Crystal record: Na4BaN2 (I41/amd)

Na4BaN2 was modelled from Li4BaN2 (C2/c; itself made from Li4SrN2 by substitution) by replacing Li by Na.

We optimised the atoms and lattice with plane-wave PBE in VASP, keeping the symmetry. For comparison we relaxed it with the machine-learned potential PET-MAD-S 1.6.

Computing times, on virtual CPUs of a shared server
Method | k-points | One run
PBE (VASP) | 7×7×7 | 3.7 min on 4 CPUs
PET-MAD-S 1.6 | n/a | under 1 s on 1 CPU
One run is the wall time to compute the 14-atom cell from scratch, at fixed geometry with those k-points, plus any analysis of its bands, orbitals and charges, which differs between methods.

The crystal is tetragonal (I41/amd). Its primitive cell in POSCAR format:
Na4BaN2
1.0
3.2323 -3.2323 -0.001
3.2323 3.2323 -0.001
-3.2279 0 15.0355
Na N Ba
8 4 2
Direct
0.2286 0.9786 0.9573
0.9786 0.2286 0.4573
0.5632 0.3132 0.6264
0.3132 0.5632 0.1264
0.4368 0.6868 0.3736
0.7714 0.0214 0.0427
0.0214 0.7714 0.5427
0.6868 0.4368 0.8736
0.6847 0.9347 0.8695
0.9347 0.6847 0.3695
0.3153 0.0653 0.1305
0.0653 0.3153 0.6305
0.125 0.875 0.75
0.875 0.125 0.25

Property | PBE | PET-MAD-S 1.6
Formation energy (eV/atom) | 0.117 | 0.002
Volume per atom (Å³) | 22.44 | 21.59

It has no band gap in PBE. Local-orbital PBE in the program CP2K has no result, as its relaxation didn't settle in 14 steps.

At 0 K, PET-MAD-S 1.6 finds it unstable, with imaginary vibration at the zone centre (down to 93i cm⁻¹). In PBE it is unstable against its elements.